Relaxed structures: ScAl5N6

Films of ScAl5N6 with (010) faces were cut to different thicknesses. Each has the bulk's composition, and bare surfaces. Indices refer to the conventional cell of the ordered crystal (C2/m). On the cubic axes of the simpler crystal in which Al and Sc aren't told apart, (010) is of the type {110}. The in-plane lattice was held at the bulk's, and all atoms relaxed.

The (010) surface of ScAl5N6 (C2/m), 4.4 Å film, relaxed in r2SCAN (VASP):
12
Lattice="5.0507 0.0002 0 -1.6762 4.7691 0 0 0 16.0451" pbc="T T F"
N 0.8 1.131 6.546
N 2.575 3.638 6.546
Al 2.525 0 6.644
Al -0.838 2.385 6.644
Al 0 0 8.023
N 3.434 1.146 8.023
Sc 1.687 2.385 8.023
N -0.059 3.623 8.023
Al 2.525 0 9.401
Al -0.838 2.385 9.401
N 0.8 1.131 9.499
N 2.575 3.638 9.499

The (010) surface of ScAl5N6 (C2/m), 4.4 Å film, relaxed in PBEsol (Quantum ESPRESSO):
12
Lattice="5.0562 0.0001 0 -1.6781 4.7729 0 0 0 16.0451" pbc="T T F"
N 0.802 1.134 6.544
N 2.576 3.639 6.544
Al 2.528 0 6.631
Al -0.839 2.386 6.631
Al 0 0 8.023
N 3.431 1.152 8.023
Sc 1.689 2.387 8.023
N -0.053 3.621 8.023
Al 2.528 0 9.414
Al -0.839 2.386 9.414
N 0.802 1.134 9.502
N 2.576 3.639 9.502

The (010) surface of ScAl5N6 (C2/m), 8.8 Å film, relaxed in r2SCAN (VASP):
24
Lattice="5.0507 0.0002 0 -1.6762 4.7691 0 0 0 20.4318" pbc="T T F"
N 0.81 1.143 6.539
N 2.565 3.627 6.539
Al 2.525 0 6.705
Al -0.838 2.385 6.704
Al 0 0 7.866
Sc 1.687 2.385 7.921
N 3.444 1.141 7.97
N -0.07 3.628 7.97
Al 2.525 0 9.562
N 0.834 1.157 9.566
Al -0.838 2.385 9.565
N 2.54 3.613 9.566
Al 0 0 10.867
N 3.378 1.228 10.866
Al 1.687 2.385 10.87
N -0.004 3.541 10.866
Sc 2.525 0 12.511
N 0.769 1.244 12.462
N 2.606 3.525 12.462
Al -0.838 2.385 12.566
Al 0 0 13.727
Al 1.687 2.385 13.727
N 3.403 1.242 13.893
N -0.029 3.527 13.893

The (010) surface of ScAl5N6 (C2/m), 8.8 Å film, relaxed in PBEsol (Quantum ESPRESSO):
24
Lattice="5.0562 0.0001 0 -1.6781 4.7729 0 0 0 20.4318" pbc="T T F"
N 0.812 1.146 6.543
N 2.566 3.627 6.543
Al 2.528 0 6.696
Al -0.839 2.386 6.695
Al 0 0 7.883
Sc 1.689 2.387 7.923
N 3.441 1.147 7.976
N -0.063 3.626 7.976
Al 2.528 0 9.556
N 0.835 1.158 9.558
Al -0.839 2.386 9.555
N 2.543 3.615 9.558
Al 0 0 10.877
N 3.382 1.229 10.873
Al 1.689 2.387 10.876
N -0.004 3.544 10.873
Sc 2.528 0 12.509
N 0.776 1.24 12.456
Al -0.839 2.386 12.548
N 2.602 3.533 12.456
Al 0 0 13.737
Al 1.689 2.387 13.736
N 3.405 1.24 13.889
N -0.027 3.533 13.889

The (010) surface of ScAl5N6 (C2/m), 13.2 Å film, relaxed in r2SCAN (VASP):
36
Lattice="5.0507 0.0002 0 -1.6762 4.7691 0 0 0 24.8185" pbc="T T F"
N 0.809 1.14 6.546
N 2.566 3.629 6.546
Al 2.525 0 6.701
Al -0.838 2.385 6.701
Al 0 0 7.891
Sc 1.687 2.385 7.933
N 3.442 1.143 7.979
N -0.068 3.627 7.979
Al 2.525 0 9.529
Al -0.838 2.385 9.537
N 0.832 1.149 9.557
N 2.542 3.62 9.557
Al 0 0 10.911
N 3.38 1.234 10.876
Al 1.687 2.385 10.919
N -0.006 3.536 10.876
Sc 2.525 0 12.409
N 0.765 1.244 12.409
Al -0.838 2.385 12.409
N 2.609 3.525 12.409
Al 0 0 13.908
N 3.38 1.234 13.943
Al 1.687 2.385 13.9
N -0.006 3.536 13.943
Al 2.525 0 15.289
N 0.832 1.149 15.262
Al -0.838 2.385 15.282
N 2.542 3.62 15.262
N 3.442 1.143 16.839
N -0.068 3.627 16.839
Al 0 0 16.928
Sc 1.687 2.385 16.885
Al 2.525 0 18.118
Al -0.838 2.385 18.117
N 0.809 1.14 18.273
N 2.566 3.629 18.273

The (010) surface of ScAl5N6 (C2/m), 13.2 Å film, relaxed in PBEsol (Quantum ESPRESSO):
36
Lattice="5.0562 0.0001 0 -1.6781 4.7729 0 0 0 24.8185" pbc="T T F"
N 0.811 1.145 6.546
N 2.567 3.628 6.546
Al 2.528 0 6.689
Al -0.839 2.386 6.689
Al 0 0 7.9
Sc 1.689 2.387 7.934
N 3.439 1.148 7.982
N -0.061 3.625 7.982
Al 2.528 0 9.524
Al -0.839 2.386 9.53
N 0.833 1.153 9.55
N 2.545 3.62 9.55
Al 0 0 10.915
N 3.383 1.232 10.881
Al 1.689 2.387 10.921
N -0.005 3.541 10.881
Sc 2.528 0 12.409
N 0.773 1.241 12.409
Al -0.839 2.386 12.409
N 2.605 3.532 12.409
Al 0 0 13.903
N 3.383 1.232 13.937
Al 1.689 2.387 13.898
N -0.005 3.541 13.937
Al 2.528 0 15.294
N 0.833 1.153 15.268
Al -0.839 2.386 15.289
N 2.545 3.62 15.268
N 3.439 1.148 16.836
N -0.061 3.625 16.836
Al 0 0 16.918
Sc 1.689 2.387 16.885
Al 2.528 0 18.13
Al -0.839 2.386 18.129
N 0.811 1.145 18.272
N 2.567 3.628 18.272
